Trigonal RuRhNi2Al4 from first principles

RuRhNi2Al4 was modelled from RuIrNi2Al4 (R-3m; itself made from RuCoAl2 by substitution) by replacing Ir by Rh.

Method
Structure relaxed by PBE in the program VASP. Relaxed separately: the machine-learned potential SevenNet-0.

Computing times, on virtual CPUs of a shared server
Method | k-points | One run
PBE (VASP) | 10×10×10 | 95 s on 6 CPUs
r2SCAN (VASP) | 10×10×10 | 5.6 min on 6 CPUs
SevenNet-0 | n/a | under 1 s on 1 CPU
One run is the wall time to compute the 8-atom cell from scratch, at fixed geometry with those k-points, plus any analysis of its bands, orbitals and charges, which differs between methods.

The density of states is a broadened average over interpolated bands, and can be 20% or more from the value at the Fermi level itself. The properties listed below are for a state with no moment on Ni.

Structure
The crystal is trigonal (R-3m). Its primitive cell in JSON:
{"lattice_angstrom": [[-4.1773, 0.0, 0.0], [2.0886, -3.6176, 0.0], [2.0886, 1.2059, 6.8238]], "species": ["Al", "Al", "Al", "Al", "Ni", "Ni", "Ru", "Rh"], "fractional": [[0.2486, 0.6243, 0.8729], [0.7514, 0.3757, 0.1271], [0.2513, 0.1257, 0.377], [0.7487, 0.8743, 0.623], [0.5, 0.25, 0.75], [0.5, 0.75, 0.25], [0.0, 0.5, 0.5], [0.0, 0.0, 0.0]]}

Properties
Property | Method and value
Formation energy (eV/atom) | PBE gives −0.749, SevenNet-0 gives −0.813
Volume per atom (Å³) | PBE gives 12.89, SevenNet-0 gives 12.86
Bulk modulus (GPa) | SevenNet-0 gives 180
Density of states at E_F (states/eV per atom) | PBE gives 0.54

It has no band gap in PBE.

Stability
At 0 K, SevenNet-0 finds no imaginary vibration in a supercell of 32 atoms.